Relaxed structures: Hf3Zr2SSe9

One point defect at a time was put into Hf3Zr2SSe9: Se vacancy (site 8 of 9); Hf-on-Zr antisite (site 2 of 2); Zr-on-Hf antisite (site 1 of 3). The perfect cell has 45 atoms. Its lattice was held, and the atoms relaxed.

Hf3Zr2SSe9 (P3m1), relaxed in r2SCAN+D3(BJ):
{"group": "P3m1", "cell": {"a": 3.753, "c": 30.798}, "sites": [["Hf", "1a", 0, 0, 0.0039], ["Hf", "1a", 0, 0, 0.3989], ["Hf", "1a", 0, 0, 0.6004], ["S", "1c", "2/3", "1/3", 0.0478], ["Se", "1b", "1/3", "2/3", 0.1463], ["Se", "1b", "1/3", "2/3", 0.3484], ["Se", "1b", "1/3", "2/3", 0.5498], ["Se", "1b", "1/3", "2/3", 0.7503], ["Se", "1b", "1/3", "2/3", 0.9526], ["Se", "1c", "2/3", "1/3", 0.2489], ["Se", "1c", "2/3", "1/3", 0.4494], ["Se", "1c", "2/3", "1/3", 0.6509], ["Se", "1c", "2/3", "1/3", 0.853], ["Zr", "1a", 0, 0, 0.1976], ["Zr", "1a", 0, 0, 0.8017]]}

Hf3Zr2SSe9 (P3m1), relaxed in rVV10:
{"group": "P3m1", "cell": {"a": 3.793, "c": 30.782}, "sites": [["Hf", "1a", 0, 0, 0.0041], ["Hf", "1a", 0, 0, 0.3989], ["Hf", "1a", 0, 0, 0.6003], ["S", "1c", "2/3", "1/3", 0.0486], ["Se", "1b", "1/3", "2/3", 0.1452], ["Se", "1b", "1/3", "2/3", 0.3473], ["Se", "1b", "1/3", "2/3", 0.5487], ["Se", "1b", "1/3", "2/3", 0.7495], ["Se", "1b", "1/3", "2/3", 0.9517], ["Se", "1c", "2/3", "1/3", 0.2498], ["Se", "1c", "2/3", "1/3", 0.4505], ["Se", "1c", "2/3", "1/3", 0.6519], ["Se", "1c", "2/3", "1/3", 0.8541], ["Zr", "1a", 0, 0, 0.1975], ["Zr", "1a", 0, 0, 0.8018]]}

Hf3Zr2SSe9 (P3m1), relaxed in r2SCAN+D3(BJ)-ATM:
{"group": "P3m1", "cell": {"a": 3.758, "c": 31.012}, "sites": [["Hf", "1a", 0, 0, 0.3996], ["Hf", "1a", 0, 0, 0.6011], ["Hf", "1a", 0, 0, 0.9962], ["S", "1c", "2/3", "1/3", 0.9525], ["Se", "1b", "1/3", "2/3", 0.047], ["Se", "1b", "1/3", "2/3", 0.2493], ["Se", "1b", "1/3", "2/3", 0.4498], ["Se", "1b", "1/3", "2/3", 0.6513], ["Se", "1b", "1/3", "2/3", 0.8533], ["Se", "1c", "2/3", "1/3", 0.1473], ["Se", "1c", "2/3", "1/3", 0.3494], ["Se", "1c", "2/3", "1/3", 0.551], ["Se", "1c", "2/3", "1/3", 0.7514], ["Zr", "1a", 0, 0, 0.1983], ["Zr", "1a", 0, 0, 0.8024]]}

A neutral Se vacancy (site 8 of 9) in Hf3Zr2SSe9 (P3m1), 45-atom cell, spin-polarized, relaxed in r2SCAN+D3(BJ):
{"group": "P31m", "cell": {"a": 6.501, "c": 30.798}, "sites": [["Hf", "3c", 0, 0.6088, 0.9921], ["Hf", "3c", 0, 0.6667, 0.3995], ["Hf", "3c", 0, 0.6667, 0.6015], ["S", "3c", 0, 0.2917, 0.9537], ["Se", "1a", 0, 0, 0.2492], ["Se", "1a", 0, 0, 0.45], ["Se", "1a", 0, 0, 0.652], ["Se", "1a", 0, 0, 0.8543], ["Se", "2b", "1/3", "2/3", 0.0485], ["Se", "2b", "1/3", "2/3", 0.2492], ["Se", "2b", "1/3", "2/3", 0.45], ["Se", "2b", "1/3", "2/3", 0.652], ["Se", "2b", "1/3", "2/3", 0.8548], ["Se", "3c", 0, 0.3328, 0.1463], ["Se", "3c", 0, 0.3333, 0.5509], ["Se", "3c", 0, "1/3", 0.3489], ["Se", "3c", 0, 0.3334, 0.7518], ["Zr", "3c", 0, 0.6665, 0.803], ["Zr", "3c", 0, 0.6666, 0.198]]}

A neutral Se vacancy (site 8 of 9) in Hf3Zr2SSe9 (P3m1), 45-atom cell, spin-polarized, relaxed in rVV10 (doubtful):
{"group": "P31m", "cell": {"a": 6.571, "c": 30.782}, "sites": [["Hf", "3c", 0, 0.6102, 0.9926], ["Hf", "3c", 0, 0.6667, 0.6014], ["Hf", "3c", 0, 0.6667, 0.3995], ["S", "3c", 0, 0.2932, 0.9529], ["Se", "1a", 0, 0, 0.2499], ["Se", "1a", 0, 0, 0.4511], ["Se", "1a", 0, 0, 0.653], ["Se", "1a", 0, 0, 0.8554], ["Se", "2b", "1/3", "2/3", 0.0496], ["Se", "2b", "1/3", "2/3", 0.25], ["Se", "2b", "1/3", "2/3", 0.4511], ["Se", "2b", "1/3", "2/3", 0.653], ["Se", "2b", "1/3", "2/3", 0.8559], ["Se", "3c", 0, 0.3327, 0.1451], ["Se", "3c", 0, 0.3333, 0.3479], ["Se", "3c", 0, 0.3333, 0.5498], ["Se", "3c", 0, 0.3334, 0.7509], ["Zr", "3c", 0, 0.6664, 0.1978], ["Zr", "3c", 0, 0.6665, 0.8031]]}

A neutral Se vacancy (site 8 of 9) in Hf3Zr2SSe9 (P3m1), 45-atom cell, spin-polarized, relaxed in r2SCAN+D3(BJ)-ATM:
{"group": "P31m", "cell": {"a": 6.509, "c": 31.012}, "sites": [["Hf", "3c", 0, 0.3333, 0.3985], ["Hf", "3c", 0, 0.3333, 0.6006], ["Hf", "3c", 0, 0.3915, 0.008], ["S", "3c", 0, 0.7085, 0.0461], ["Se", "1a", 0, 0, 0.146], ["Se", "1a", 0, 0, 0.3483], ["Se", "1a", 0, 0, 0.5504], ["Se", "1a", 0, 0, 0.7512], ["Se", "2b", "1/3", "2/3", 0.1455], ["Se", "2b", "1/3", "2/3", 0.3483], ["Se", "2b", "1/3", "2/3", 0.5504], ["Se", "2b", "1/3", "2/3", 0.7512], ["Se", "2b", "1/3", "2/3", 0.9519], ["Se", "3c", 0, 0.6666, 0.2478], ["Se", "3c", 0, 0.6667, 0.6508], ["Se", "3c", 0, 0.6667, 0.4486], ["Se", "3c", 0, 0.6671, 0.8533], ["Zr", "3c", 0, 0.3334, 0.802], ["Zr", "3c", 0, 0.3334, 0.1969]]}

A neutral Hf-on-Zr antisite (site 2 of 2) in Hf3Zr2SSe9 (P3m1), 45-atom cell, relaxed in r2SCAN+D3(BJ):
{"group": "P31m", "cell": {"a": 6.501, "c": 30.798}, "sites": [["Hf", "1a", 0, 0, 0.1983], ["Hf", "1a", 0, 0, 0.3997], ["Hf", "1a", 0, 0, 0.6011], ["Hf", "1a", 0, 0, 0.9961], ["Hf", "2b", "1/3", "2/3", 0.3997], ["Hf", "2b", "1/3", "2/3", 0.6011], ["Hf", "2b", "1/3", "2/3", 0.9961], ["S", "3c", 0, 0.6667, 0.9521], ["Se", "3c", 0, 0.3307, 0.2494], ["Se", "3c", 0, 0.3333, 0.4502], ["Se", "3c", 0, "1/3", 0.6516], ["Se", "3c", 0, "1/3", 0.8537], ["Se", "3c", 0, 0.3334, 0.0474], ["Se", "3c", 0, 0.6666, 0.3491], ["Se", "3c", 0, 0.6667, 0.5505], ["Se", "3c", 0, "2/3", 0.751], ["Se", "3c", 0, 0.6693, 0.1473], ["Zr", "1a", 0, 0, 0.8024], ["Zr", "2b", "1/3", "2/3", 0.1983], ["Zr", "2b", "1/3", "2/3", 0.8024]]}

A neutral Hf-on-Zr antisite (site 2 of 2) in Hf3Zr2SSe9 (P3m1), 45-atom cell, relaxed in rVV10:
{"group": "P31m", "cell": {"a": 6.571, "c": 30.782}, "sites": [["Hf", "1a", 0, 0, 0.1982], ["Hf", "1a", 0, 0, 0.3997], ["Hf", "1a", 0, 0, 0.6011], ["Hf", "1a", 0, 0, 0.996], ["Hf", "2b", "1/3", "2/3", 0.3997], ["Hf", "2b", "1/3", "2/3", 0.6011], ["Hf", "2b", "1/3", "2/3", 0.9959], ["S", "3c", 0, 0.6667, 0.9515], ["Se", "3c", 0, 0.3311, 0.2503], ["Se", "3c", 0, 0.3333, 0.4513], ["Se", "3c", 0, 0.3333, 0.8546], ["Se", "3c", 0, "1/3", 0.6527], ["Se", "3c", 0, 0.3334, 0.0484], ["Se", "3c", 0, 0.6666, 0.3481], ["Se", "3c", 0, 0.6667, 0.7501], ["Se", "3c", 0, "2/3", 0.5495], ["Se", "3c", 0, 0.6689, 0.1462], ["Zr", "1a", 0, 0, 0.8024], ["Zr", "2b", "1/3", "2/3", 0.1982], ["Zr", "2b", "1/3", "2/3", 0.8024]]}

A neutral Hf-on-Zr antisite (site 2 of 2) in Hf3Zr2SSe9 (P3m1), 45-atom cell, relaxed in r2SCAN+D3(BJ)-ATM:
{"group": "P31m", "cell": {"a": 6.509, "c": 31.012}, "sites": [["Hf", "1a", 0, 0, 0.0038], ["Hf", "1a", 0, 0, 0.3989], ["Hf", "1a", 0, 0, 0.6004], ["Hf", "1a", 0, 0, 0.8016], ["Hf", "2b", "1/3", "2/3", 0.0038], ["Hf", "2b", "1/3", "2/3", 0.3989], ["Hf", "2b", "1/3", "2/3", 0.6003], ["S", "3c", 0, 0.3333, 0.0475], ["Se", "3c", 0, 0.3307, 0.8523], ["Se", "3c", 0, "1/3", 0.2487], ["Se", "3c", 0, 0.3333, 0.4491], ["Se", "3c", 0, 0.3334, 0.6505], ["Se", "3c", 0, 0.6666, 0.9529], ["Se", "3c", 0, "2/3", 0.1467], ["Se", "3c", 0, "2/3", 0.3488], ["Se", "3c", 0, 0.6667, 0.5502], ["Se", "3c", 0, 0.6693, 0.7509], ["Zr", "1a", 0, 0, 0.1977], ["Zr", "2b", "1/3", "2/3", 0.1977], ["Zr", "2b", "1/3", "2/3", 0.8016]]}

A neutral Zr-on-Hf antisite (site 1 of 3) in Hf3Zr2SSe9 (P3m1), 45-atom cell, relaxed in r2SCAN+D3(BJ):
{"group": "P31m", "cell": {"a": 6.501, "c": 30.798}, "sites": [["Hf", "1a", 0, 0, 0.3996], ["Hf", "1a", 0, 0, 0.6011], ["Hf", "2b", "1/3", "2/3", 0.3996], ["Hf", "2b", "1/3", "2/3", 0.6011], ["Hf", "2b", "1/3", "2/3", 0.9963], ["S", "3c", 0, 0.6625, 0.952], ["Se", "3c", 0, 0.3333, 0.8538], ["Se", "3c", 0, "1/3", 0.4501], ["Se", "3c", 0, "1/3", 0.6516], ["Se", "3c", 0, 0.3333, 0.2497], ["Se", "3c", 0, 0.3347, 0.0477], ["Se", "3c", 0, 0.6667, 0.7511], ["Se", "3c", 0, 0.6667, 0.5505], ["Se", "3c", 0, "2/3", 0.3491], ["Se", "3c", 0, 0.6667, 0.147], ["Zr", "1a", 0, 0, 0.1983], ["Zr", "1a", 0, 0, 0.8024], ["Zr", "1a", 0, 0, 0.9957], ["Zr", "2b", "1/3", "2/3", 0.1983], ["Zr", "2b", "1/3", "2/3", 0.8024]]}

A neutral Zr-on-Hf antisite (site 1 of 3) in Hf3Zr2SSe9 (P3m1), 45-atom cell, relaxed in rVV10:
{"group": "P31m", "cell": {"a": 6.571, "c": 30.782}, "sites": [["Hf", "1a", 0, 0, 0.3997], ["Hf", "1a", 0, 0, 0.6011], ["Hf", "2b", "1/3", "2/3", 0.3997], ["Hf", "2b", "1/3", "2/3", 0.6011], ["Hf", "2b", "1/3", "2/3", 0.9962], ["S", "3c", 0, 0.663, 0.9514], ["Se", "3c", 0, "1/3", 0.4513], ["Se", "3c", 0, 0.3333, 0.6527], ["Se", "3c", 0, 0.3333, 0.8547], ["Se", "3c", 0, 0.3333, 0.2505], ["Se", "3c", 0, 0.3345, 0.0487], ["Se", "3c", 0, "2/3", 0.3481], ["Se", "3c", 0, "2/3", 0.5495], ["Se", "3c", 0, 0.6667, 0.7501], ["Se", "3c", 0, 0.6667, 0.1459], ["Zr", "1a", 0, 0, 0.1982], ["Zr", "1a", 0, 0, 0.8024], ["Zr", "1a", 0, 0, 0.9955], ["Zr", "2b", "1/3", "2/3", 0.1982], ["Zr", "2b", "1/3", "2/3", 0.8024]]}

A neutral Zr-on-Hf antisite (site 1 of 3) in Hf3Zr2SSe9 (P3m1), 45-atom cell, relaxed in r2SCAN+D3(BJ)-ATM:
{"group": "P31m", "cell": {"a": 6.509, "c": 31.012}, "sites": [["Hf", "1a", 0, 0, 0.3989], ["Hf", "1a", 0, 0, 0.6005], ["Hf", "2b", "1/3", "2/3", 0.0036], ["Hf", "2b", "1/3", "2/3", 0.3989], ["Hf", "2b", "1/3", "2/3", 0.6005], ["S", "3c", 0, 0.3375, 0.0476], ["Se", "3c", 0, 0.3333, 0.8526], ["Se", "3c", 0, "1/3", 0.4491], ["Se", "3c", 0, "1/3", 0.6506], ["Se", "3c", 0, 0.3333, 0.2486], ["Se", "3c", 0, 0.6653, 0.9526], ["Se", "3c", 0, 0.6667, 0.7507], ["Se", "3c", 0, "2/3", 0.3487], ["Se", "3c", 0, "2/3", 0.5503], ["Se", "3c", 0, 0.6667, 0.1466], ["Zr", "1a", 0, 0, 0.0042], ["Zr", "1a", 0, 0, 0.1976], ["Zr", "1a", 0, 0, 0.8017], ["Zr", "2b", "1/3", "2/3", 0.1976], ["Zr", "2b", "1/3", "2/3", 0.8017]]}
